Crystal record: LaSc2In3 (P4/mmm)

The starting structure is a calculated one from the Alexandria database (agm005787311).

How was it computed?
The geometry is from r2SCAN (our DFT code, 500 eV cutoff) under symmetry constraints. Single-point runs followed with the hybrid HSE06 (our DFT code) and PBEsol+SOC (VASP). Values from PBEsol (our DFT code) follow a separate relaxation.

Computing times, on virtual CPUs of a shared Intel Xeon server
Method | k-points | One run
r2SCAN (our DFT code) | 11×11×4 | 81 s on 1 CPU
r2SCAN (VASP) | 11×11×4 | not given
PBEsol (our DFT code) | 11×11×4 | 62 s on 1 CPU
PBEsol+SOC (VASP) | 11×11×4 | not given
r2SCAN (our DFT code, second run) | 11×11×4 | 58 s on 1 CPU
rMS-RPBEl (VASP) | 11×11×4 | not given
HSE06 (our DFT code) | 9×9×3 | 76 s on 4 CPUs
One run is the wall time to compute the 6-atom cell from scratch, at fixed geometry with those k-points, plus any analysis of its bands, orbitals and charges, which differs between methods.

HSE06 tends to make a metal's bands too wide and its moments too large, so a GGA is often nearer to measurement. The density of states is a broadened average over interpolated bands, and can be 20% or more from the value at the Fermi level itself.

Where are the atoms?
The crystal is tetragonal (P4/mmm). Its primitive cell in extended XYZ format, in Å:
6
Lattice="3.654 0 0 0 3.654 0 0 0 11.244" pbc="T T T"
Sc 0 0 3.924
Sc 0 0 7.32
In 1.827 1.827 5.622
In 1.827 1.827 2.238
In 1.827 1.827 9.006
La 0 0 0

What does the calculation predict?
Property | Method and value
Formation energy (eV/atom) | r2SCAN gives −0.568, PBEsol gives −0.504
Volume per atom (Å³) | r2SCAN gives 25.02, PBEsol gives 24.09
Bulk modulus (GPa) | PBEsol gives 65
Density of states at E_F (states/eV per atom) | r2SCAN gives 0.59, HSE06 gives 0.47, PBEsol gives 0.64, PBEsol+SOC gives 0.67
Shear modulus (GPa) | PBEsol gives 27
Highest phonon at Γ (cm⁻¹) | PBEsol gives 197

It has no band gap in r2SCAN. It has none in HSE06 either.

What is known of its stability?
At 0 K, PBEsol finds no imaginary vibration at the zone centre, though the machine-learned potential PET-OMat-S finds almost no stiffness against one strain.